Orthorhombic SrCaRh2O2 from first principles

This crystal was built from CaRhN (P42/mmc) by replacing N by O, then making a 2 + 2 superlattice of Ca and Sr (001) planes (on the ordered crystal's own axes).

How was it computed?
The geometry is from r2SCAN (VASP, 520 eV cutoff) under symmetry constraints. Values from PBEsol (VASP) and the machine-learned potential SevenNet-l3i5 follow a separate relaxation.

Computing times, on virtual CPUs of a shared Intel Xeon server
Method | k-points | One run
r2SCAN (VASP) | 9×9×3 | not given
r2SCAN (GPAW) | 9×9×3 | 15 min on 8 CPUs
PBEsol (VASP) | 9×9×3 | not given
TM (VASP) | 9×9×3 | not given
SevenNet-l3i5 | n/a | under 1 s on 1 CPU
One run is the wall time to compute the 12-atom cell from scratch, at fixed geometry with those k-points, plus any analysis of its bands, orbitals and charges, which differs between methods.

The density of states is a broadened average over interpolated bands, and can be 20% or more from the value at the Fermi level itself.

Where are the atoms?
The crystal is orthorhombic, Pmmm (No. 47), with a = 3.880 Å, b = 3.912 Å, c = 13.203 Å. Its sites are O 2s (1/2, 0, 0.2354), 1g (0, 1/2, 1/2), 1e (0, 1/2, 0); Sr 2q (0, 0, 0.3663); Ca 2q (0, 0, 0.1180); Rh 2t (1/2, 1/2, 0.2157), 1h (1/2, 1/2, 1/2), 1f (1/2, 1/2, 0).

What is known of its stability?
At 0 K, SevenNet-l3i5 finds it unstable, with imaginary vibration at the zone centre (down to 70i cm⁻¹).

What does the calculation predict?
Method | Formation energy (eV/atom) | Volume per atom (Å³) | Density of states within 0.4 eV of E_F (states/eV per atom)
r2SCAN | −1.408 | 16.70 | 0.63
PBEsol | −1.294 | 16.31 | 0.67
SevenNet-l3i5 | −1.146 | 17.80 | n/a

It has no band gap in r2SCAN, and the states at the Fermi level are mainly Rh d. PBEsol+DMFT in the program w2dynamics has no result, as it moved more charge than its fixed density allows.